Tetragonal TiFe2Ga5 from first principles

TiFe2Ga5 was built from TiMn2Ga5 (I4/mmm) by replacing Mn by Fe.

The geometry is from r2SCAN (VASP, 500 eV cutoff) under symmetry constraints. Values from PBEsol (VASP) and the machine-learned potential PET-OMat-S follow a separate relaxation.

Computing times, on virtual CPUs of a shared Intel Xeon server
Method | k-points | One run
r2SCAN (VASP) | 10×10×10 | not given
PBEsol (VASP) | 10×10×10 | not given
PET-OMat-S | n/a | under 1 s on 1 CPU
PBEsol+DMFT (w2dynamics) | 10×10×10 | 14 min on 8 CPUs
One run is the wall time to compute the 8-atom cell from scratch, at fixed geometry with those k-points, plus any analysis of its bands, orbitals and charges, which differs between methods. DMFT's k-points and times are for primitive cells, which can have fewer atoms, and one run covers its bands and all the iterations of its loop.

r2SCAN tends to overstate a metal's moments. The density of states is a broadened average over interpolated bands, and can be 20% or more from the value at the Fermi level itself. Bulk TiFe2Ga5 was computed with parallel spins. At its relaxed geometry under PBEsol, one antiparallel start ends about 110 meV per magnetic atom higher, and no other order was tried. That test may not hold for r2SCAN, which finds much larger moments.

Tetragonal, I4/mmm (No. 139), with a = 3.787 Å, c = 15.768 Å
Ti 2a (0, 0, 0)
Fe 4e (0, 0, 0.2489)
Ga 2b (0, 0, 1/2), 8g (0, 1/2, 0.1346)

Property | Method and value
Formation energy (eV/atom) | r2SCAN gives −0.224, PBEsol gives −0.274, PET-OMat-S gives −0.197
Spin moment per atom (μB) | r2SCAN gives 0.60, PBEsol gives 0.40
Volume per atom (Å³) | r2SCAN gives 14.14, PBEsol gives 13.60, PET-OMat-S gives 14.40
Bulk modulus (GPa) | PET-OMat-S gives 105
Density of states at E_F (states/eV per atom) | r2SCAN gives 0.39, PBEsol gives 0.89

It has no band gap in r2SCAN, and the states at the Fermi level are mainly Fe d and Ti d. Dynamical mean-field theory (PBEsol+DMFT in w2dynamics; U = 6.6 eV and J = 0.82 eV on Fe d; U = 3.7 eV and J = 0.57 eV on Ti d) describes the paramagnet at 600 K. Such results depend on U and J. The paramagnet is a metal whose quasiparticles are damped, so its mass enhancement is rough. It has a mass enhancement of 4.1 and unscreened d moments of up to 1.7 μB.

At 0 K, PET-OMat-S finds no imaginary vibration in a supercell of 32 atoms.